Relaxed structures: SnHgS2

In SnHgS2, one Sn atom in 9 was replaced by Ge or Pb. All runs used one cell of 36 atoms, in which the atoms and the lattice relaxed.

SnHgS2 (P-3m1), relaxed in LDA (CP2K):
{"group": "P-3m1", "cell": {"a": 3.596, "c": 8.404}, "sites": [["Hg", "1a", 0, 0, 0], ["S", "2d", "1/3", "2/3", 0.3234], ["Sn", "1b", 0, 0, 0.5]]}

Ge substituting for Sn in SnHgS2 (P-3m1), 1 in 9, relaxed in r2SCAN (our DFT code):
{"group": "R-3m", "cell": {"a": 10.896, "c": 27.617}, "sites": [["Ge", "3a", 0, 0, 0], ["Hg", "3b", 0, 0, 0.5], ["Hg", "6c", 0, 0, 0.1671], ["Hg", "18g", 0, 0.3335, 0.5], ["S", "18h", 0.1054, 0.2107, 0.0519], ["S", "18h", 0.1106, 0.5553, 0.0537], ["S", "18h", 0.1111, 0.2221, 0.72], ["Sn", "6c", 0, 0, 0.3339], ["Sn", "18f", 0, 0.3313, 0]]}

Ge substituting for Sn in SnHgS2 (P-3m1), 1 in 9, relaxed in PBEsol (our DFT code):
{"group": "R-3m", "cell": {"a": 10.8, "c": 26.41}, "sites": [["Ge", "3b", 0, 0, 0.5], ["Hg", "3a", 0, 0, 0], ["Hg", "6c", 0, 0, 0.333], ["Hg", "18f", 0, 0.3329, 0], ["S", "18h", 0.1051, 0.2102, 0.5549], ["S", "18h", 0.1106, 0.5553, 0.5568], ["S", "18h", 0.111, 0.2221, 0.2232], ["Sn", "6c", 0, 0, 0.1662], ["Sn", "18g", 0, 0.3313, 0.5]]}

Ge substituting for Sn in SnHgS2 (P-3m1), 1 in 9, relaxed in LDA (CP2K):
{"group": "R-3m", "cell": {"a": 10.716, "c": 25.178}, "sites": [["Ge", "3b", 0, 0, 0.5], ["Hg", "3a", 0, 0, 0], ["Hg", "6c", 0, 0, 0.3328], ["Hg", "18f", 0, 0.3416, 0], ["S", "18h", 0.1052, 0.2104, 0.5574], ["S", "18h", 0.1097, 0.5548, 0.5598], ["S", "18h", 0.1105, 0.2211, 0.2252], ["Sn", "6c", 0, 0, 0.165], ["Sn", "18g", 0, 0.3313, 0.5]]}

Pb substituting for Sn in SnHgS2 (P-3m1), 1 in 9, relaxed in r2SCAN (our DFT code):
{"group": "R-3m", "cell": {"a": 11.027, "c": 27.434}, "sites": [["Hg", "3b", 0, 0, 0.5], ["Hg", "6c", 0, 0, 0.1625], ["Hg", "18g", 0, 0.3262, 0.5], ["Pb", "3a", 0, 0, 0], ["S", "18h", 0.101, 0.5505, 0.7217], ["S", "18h", 0.1108, 0.2216, 0.3864], ["S", "18h", 0.1111, 0.5556, 0.3872], ["Sn", "6c", 0, 0, 0.3325], ["Sn", "18f", 0, 0.334, 0]]}

Pb substituting for Sn in SnHgS2 (P-3m1), 1 in 9, relaxed in PBEsol (our DFT code):
{"group": "R-3m", "cell": {"a": 10.959, "c": 26.057}, "sites": [["Hg", "3a", 0, 0, 0], ["Hg", "6c", 0, 0, 0.3392], ["Hg", "18f", 0, 0.3017, 0], ["Pb", "3b", 0, 0, 0.5], ["S", "18h", 0.1002, 0.5501, 0.2256], ["S", "18h", 0.1093, 0.5546, 0.8915], ["S", "18h", 0.11, 0.22, 0.8887], ["Sn", "6c", 0, 0, 0.1697], ["Sn", "18g", 0, 0.3333, 0.5]]}

Pb substituting for Sn in SnHgS2 (P-3m1), 1 in 9, relaxed in LDA (CP2K) (doubtful: it relaxed to a cell whose proportions differ from the given one's by over 8%):
{"group": "R-3m", "cell": {"a": 10.865, "c": 24.928}, "sites": [["Hg", "3a", 0, 0, 0], ["Hg", "6c", 0, 0, 0.3371], ["Hg", "18f", 0, 0.299, 0], ["Pb", "3b", 0, 0, 0.5], ["S", "18h", 0.1022, 0.5511, 0.2279], ["S", "18h", 0.1072, 0.5536, 0.8948], ["S", "18h", 0.1091, 0.2181, 0.89], ["Sn", "6c", 0, 0, 0.172], ["Sn", "18g", 0, 0.3329, 0.5]]}
